Relaxed structures: HfTi2VO8

In HfTi2VO8, one Ti atom in 4 (site 2 of 2) was replaced by Cr, Ga or Bi. All runs used one cell of 24 atoms, in which the atoms and the lattice relaxed.

HfTi2VO8 (Cmm2), spin-polarized, relaxed in r2SCAN:
{"group": "Cmm2", "cell": {"a": 6.487, "b": 6.575, "c": 6.072}, "sites": [["Hf", "2b", 0, 0.5, 0.005], ["O", "4d", 0.1983, 0.5, 0.7393], ["O", "4d", 0.2078, 0.5, 0.265], ["O", "4e", 0, 0.1857, 0.0011], ["O", "4e", 0, 0.1981, 0.5016], ["Ti", "2a", 0, 0, 0.7301], ["Ti", "2b", 0, 0.5, 0.5068], ["V", "2a", 0, 0, 0.2441]]}

HfTi2VO8 (Cmm2), spin-polarized, relaxed in PBEsol:
{"group": "Cmm2", "cell": {"a": 6.508, "b": 6.58, "c": 5.997}, "sites": [["Hf", "2b", 0, 0.5, 0.0023], ["O", "4d", 0.1997, 0.5, 0.7377], ["O", "4d", 0.2054, 0.5, 0.2651], ["O", "4e", 0, 0.1855, 0.005], ["O", "4e", 0, 0.1953, 0.4972], ["Ti", "2a", 0, 0, 0.7359], ["Ti", "2b", 0, 0.5, 0.501], ["V", "2a", 0, 0, 0.2508]]}

Cr substituting for Ti (site 2 of 2) in HfTi2VO8 (Cmm2), 1 in 4, spin-polarized, relaxed in r2SCAN:
24
Lattice="-0.0001 6.4307 0 -6.6829 0.0001 -0.0245 3.3638 -3.2154 6.0908" pbc="T T T"
O -4.606 3.215 0.007
Hf -0.048 3.214 0.017
Hf -3.202 6.428 -0.008
O -5.378 -0.002 0.2
V -3.372 3.213 1.431
V 0.272 -0.001 1.578
O -3.3 1.325 1.597
O -0.044 1.88 1.594
O -0.044 4.548 1.594
O -3.3 5.103 1.598
O 1.269 -0.001 2.949
Ti -3.054 -0.002 3.044
O -1.272 -0.002 3.003
O -4.694 3.214 2.991
O -2.069 3.214 3.032
Ti -0.215 3.215 3.093
Ti -3.54 3.214 4.353
O -0.037 -1.947 4.491
O -3.307 -1.28 4.466
O -3.307 1.278 4.466
O -0.037 1.944 4.491
Cr -0.024 -0.001 4.551
O 2.16 3.214 6.033
O 1.233 -0.001 6.073

Cr substituting for Ti (site 2 of 2) in HfTi2VO8 (Cmm2), 1 in 4, spin-polarized, relaxed in PBEsol:
24
Lattice="0 6.4324 0 -6.6511 0 -0.0228 3.3464 -3.2162 6.0423" pbc="T T T"
Hf -3.204 -0.001 -0.007
O -4.565 3.215 0.005
Hf -0.043 3.214 0.017
O -5.359 -0.001 0.175
V -3.355 3.215 1.436
V 0.255 -0.002 1.567
O -3.29 1.32 1.591
O -0.04 1.885 1.582
O -0.04 4.545 1.582
O -3.29 5.109 1.591
Ti -3.052 -0.001 3.017
O -1.255 -0.001 2.987
O 1.263 -0.002 2.952
O -4.677 3.215 2.955
O -2.066 3.215 2.996
Ti -0.196 3.214 3.06
Ti -3.516 3.214 4.328
O -0.037 -1.934 4.448
O -3.293 -1.285 4.433
O -3.293 1.282 4.433
O -0.037 1.932 4.449
Cr -0.012 -0.002 4.507
O 1.216 -0.002 6.026
O 2.145 3.215 6

Ga substituting for Ti (site 2 of 2) in HfTi2VO8 (Cmm2), 1 in 4, spin-polarized, relaxed in r2SCAN:
24
Lattice="0 6.4063 0 -6.6992 0 0.0085 3.3418 -3.2031 6.0919" pbc="T T T"
Hf -3.52 0.005 0.016
Hf -6.645 3.208 0.038
O -4.571 3.208 0.015
O -2.058 3.208 0.083
O -1.338 0.005 0.232
V -3.32 3.208 1.476
V -0.308 0.005 1.588
O -3.419 1.329 1.631
O 0.043 1.876 1.622
O 0.043 4.54 1.622
O -3.419 5.087 1.631
O -1.306 0.005 2.934
O -2.011 3.208 3.031
Ti -3.661 0.005 3.085
O 1.266 0.005 3.056
O -4.641 3.208 3.081
Ti 0.215 3.208 3.107
Ti -3.157 3.208 4.401
O 0.016 -1.924 4.518
O -3.391 -1.268 4.511
O -3.391 1.278 4.511
O 0.016 1.933 4.518
Ga 0.063 0.005 4.622
O -2.175 3.208 6.053

Ga substituting for Ti (site 2 of 2) in HfTi2VO8 (Cmm2), 1 in 4, spin-polarized, relaxed in PBEsol:
24
Lattice="0 6.413 0 -6.6819 0 0.0098 3.332 -3.2065 6.0551" pbc="T T T"
Hf -3.511 0.005 0.021
Hf -6.63 3.211 0.041
O -4.559 3.211 0.038
O -2.057 3.211 0.098
O -1.336 0.005 0.212
V -3.31 3.211 1.481
V -0.3 0.005 1.569
O -3.402 1.328 1.629
O 0.04 1.878 1.614
O 0.04 4.544 1.614
O -3.402 5.094 1.629
O -1.306 0.005 2.921
O 1.264 0.005 3.021
O -1.998 3.211 3.001
Ti -3.643 0.005 3.066
O -4.622 3.211 3.056
Ti 0.203 3.211 3.084
Ti -3.157 3.211 4.371
O 0.012 -1.929 4.489
O -3.38 -1.272 4.486
O -3.38 1.281 4.486
O 0.012 1.939 4.489
Ga 0.052 0.005 4.584
O -2.177 3.211 6.029

Bi substituting for Ti (site 2 of 2) in HfTi2VO8 (Cmm2), 1 in 4, spin-polarized, relaxed in r2SCAN:
24
Lattice="0.0003 7.0739 0.0497 -6.5811 -0.0003 0.0006 3.2898 -3.4909 6.1277" pbc="T T T"
Hf -0.009 3.399 0.053
O -4.578 3.544 0.337
O -2.02 3.545 0.337
V -0.01 -0.396 1.477
O -0.008 4.971 1.548
O -3.299 1.343 1.626
O -3.3 5.63 1.604
O -0.008 2.288 1.746
V -3.299 3.919 1.706
O -1.319 -0.092 2.654
O 1.301 -0.09 2.655
Ti -3.301 0.219 3.008
Ti -0.007 3.42 3.147
O -4.566 3.625 3.171
O -2.033 3.625 3.171
O -0.009 -2.193 4.54
O -3.3 1.231 4.505
O -3.299 -1.377 4.573
Bi -0.01 0.029 4.632
O -0.008 2.33 4.604
Ti -3.298 3.834 4.597
Hf -0.009 -3.377 6.113
O -2.096 3.55 6.151
O 2.079 3.551 6.152

Bi substituting for Ti (site 2 of 2) in HfTi2VO8 (Cmm2), 1 in 4, spin-polarized, relaxed in PBEsol:
24
Lattice="0.0001 7.058 0.0502 -6.5615 -0.0001 0.0001 3.2806 -3.4824 6.0943" pbc="T T T"
Hf -0.009 3.408 0.053
O -4.559 3.554 0.384
O -2.02 3.554 0.383
V -0.008 -0.395 1.447
O -3.289 1.34 1.603
O -0.009 4.951 1.557
O -3.289 5.624 1.61
O -0.009 2.265 1.722
V -3.289 3.913 1.684
O -1.326 -0.078 2.675
O 1.308 -0.078 2.675
Ti -3.289 0.229 2.998
Ti -0.009 3.403 3.118
O -4.548 3.61 3.134
O -2.031 3.61 3.134
O -0.009 -2.205 4.494
O -3.289 1.249 4.5
O -3.289 -1.367 4.551
Bi -0.009 0.017 4.554
O -0.008 2.307 4.57
Ti -3.289 3.827 4.565
Hf -0.008 -3.377 6.077
O -2.086 3.536 6.11
O 2.07 3.536 6.11
